Pt2Ir2SiGe3 (Pm)

This crystal was built from Pt2Ni2SiGe3 (Pm; itself made from NiGe by substitution) by replacing Ni by Ir.

Method
PBE: plane-wave DFT (GPAW), gave the structure
MACE-MPA-0: machine-learned potential, relaxed for itself
PBEsol: plane-wave DFT (VASP), relaxed for itself

Computing times, on virtual CPUs of a shared server
Method | k-points | One run
PBE (GPAW) | 7×10×6 | 2.5 min on 8 CPUs
PBEsol (VASP) | 7×10×6 | not given
r2SCAN (VASP) | 7×10×6 | not given
MACE-MPA-0 | n/a | under 1 s on 1 CPU
One run is the wall time to compute the 8-atom cell from scratch, at fixed geometry with those k-points, plus any analysis of its bands, orbitals and charges, which differs between methods.

The density of states is a broadened average over interpolated bands, and can be 20% or more from the value at the Fermi level itself.

Properties
Formation energy (eV/atom): PBE gives −0.484, MACE-MPA-0 gives −0.490, PBEsol gives −0.543
Volume per atom (Å³): PBE gives 15.95, MACE-MPA-0 gives 15.92, PBEsol gives 15.46
Bulk modulus (GPa): MACE-MPA-0 gives 180
Density of states at E_F (states/eV per atom): PBE gives 0.16, PBEsol gives 0.15

It has no band gap in PBE.

Stability
At 0 K, MACE-MPA-0 finds no imaginary vibration in a supercell of 64 atoms.

Structure
The crystal is monoclinic (Pm). Its primitive cell in fractional coordinates:
a, b, c = 5.56, 3.678, 6.24 Å; α, β, γ = 90°, 90.17°, 90°
Si 0.6917 0 0.0816
Ir 0.5005 0 0.7055
Ir 0.9961 0.5 0.1975
Ge 0.3171 0.5 0.9154
Ge 0.1843 0 0.4159
Ge 0.8105 0.5 0.583
Pt 0.5031 0.5 0.2913
Pt 0.9968 0 0.8097